Computed properties of MgHg2O3 (Immm)

This crystal was built from MgZn2O3 (Immm) by replacing Zn by Hg. Relaxed with PBEsol (GPAW) in place of PBEsol (VASP), this cell has proportions that differ by 3%, so its geometry is uncertain.

How was it computed?
VASP relaxed the cell in PBEsol, with PBE PAW potentials (O, Mg, Hg), a 520 eV cutoff, Gaussian smearing of 0.1 eV. A copy was also relaxed with r2SCAN (VASP).

Computing times, on virtual CPUs of a shared Intel Xeon server
Method | k-points | One run
PBEsol (VASP) | 13×13×13 | 4 min on 1 CPU
r2SCAN (VASP) | 13×13×13 | 3.4 min on 12 CPUs
HSE06 (VASP) | 7×7×7 | 41 min on 16 CPUs
One run is the wall time to compute the 6-atom cell from scratch, at fixed geometry with those k-points, plus any analysis of its bands, orbitals and charges, which differs between methods.

The density of states is a broadened average over interpolated bands, and can be 20% or more from the value at the Fermi level itself.

Where are the atoms?
The crystal is orthorhombic (Immm). Its primitive cell in fractional coordinates:
a, b, c = 3.286, 4.452, 5.953 Å; α, β, γ = 111.96°, 106.02°, 90°
O 0 0.5 0
O 0.3649 0.8649 0.7298
O 0.6351 0.1351 0.2702
Mg 0 0 0
Hg 0.6664 0.6664 0.3327
Hg 0.3336 0.3336 0.6673

What is known of its stability?
At 0 K, PBEsol finds no imaginary vibration at the zone centre.

What does the calculation predict?
Property | PBEsol | r2SCAN
Formation energy (eV/atom) | −1.010 | −1.076
Volume per atom (Å³) | 12.85 | 13.34
Bulk modulus (GPa) | 107 | n/a
Density of states at E_F (states/eV per atom) | 0.19 | 0.17
Shear modulus (GPa) | 14 | n/a
Debye temperature from elasticity (K) | 171 | n/a
Highest phonon at Γ (cm⁻¹) | 458 | n/a

It has no band gap in PBEsol, and the states at the Fermi level are mainly O p and Hg d. The machine-learned potential MACE-MPA-0 has no result, as it relaxes the crystal to another structure.